Zr3GeO (Cmcm)

The starting structure is a calculated one from the Open Quantum Materials Database.

How was it computed?
The geometry is from r2SCAN (our DFT code, 500 eV cutoff) under symmetry constraints. Single-point runs followed with the hybrid HSE06 (our DFT code). Values from PBEsol (our DFT code) and the machine-learned potential SevenNet-0 follow a separate relaxation.

Computing times, on virtual CPUs of a shared AMD EPYC server
Method | k-points | One run
r2SCAN (our DFT code) | 10×10×4 | 87 s on 1 CPU
r2SCAN (VASP) | 10×10×4 | not given
PBEsol (our DFT code) | 10×10×4 | 55 s on 1 CPU
r2SCAN+D3(BJ) (our DFT code) | 10×10×4 | 48 s on 1 CPU
HSE06 (our DFT code) | 10×10×4 | 49 s on 12 CPUs
SevenNet-0 | n/a | under 1 s on 1 CPU
One run is the wall time to compute the 10-atom cell from scratch, at fixed geometry with those k-points, plus any analysis of its bands, orbitals and charges, which differs between methods.

HSE06 tends to make a metal's bands too wide and its moments too large, so a GGA is often nearer to measurement. The density of states is a broadened average over interpolated bands, and can be 20% or more from the value at the Fermi level itself.

Where are the atoms?
data_Zr3GeO
_symmetry_space_group_name_H-M 'Cmcm'
_symmetry_Int_Tables_number 63
_cell_length_a 3.543
_cell_length_b 11.068
_cell_length_c 8.563
_cell_angle_alpha 90
_cell_angle_beta 90
_cell_angle_gamma 90
loop_
_atom_site_label
_atom_site_fract_x
_atom_site_fract_y
_atom_site_fract_z
O1 0 0 0
Ge1 0 0.254 0.25
Zr1 0 0.0574 0.75
Zr2 0 0.6363 0.0539

What does the calculation predict?
Property | r2SCAN | HSE06 | PBEsol | SevenNet-0
Formation energy (eV/atom) | −1.628 | n/a | −1.596 | −1.420
Volume per atom (Å³) | 16.79 | n/a | 16.33 | 16.86
Bulk modulus (GPa) | n/a | n/a | 164 | 157
Density of states at E_F (states/eV per atom) | 0.35 | 0.28 | 0.41 | n/a
Shear modulus (GPa) | n/a | n/a | 82 | 52
Debye temperature from elasticity (K) | n/a | n/a | 436 | 352
Highest phonon at Γ (cm⁻¹) | n/a | n/a | 462 | 417

It has no band gap in r2SCAN, and the states at the Fermi level are mainly Zr d. It has none in HSE06 either.

What is known of its stability?
At 0 K, PBEsol finds no imaginary vibration at the zone centre.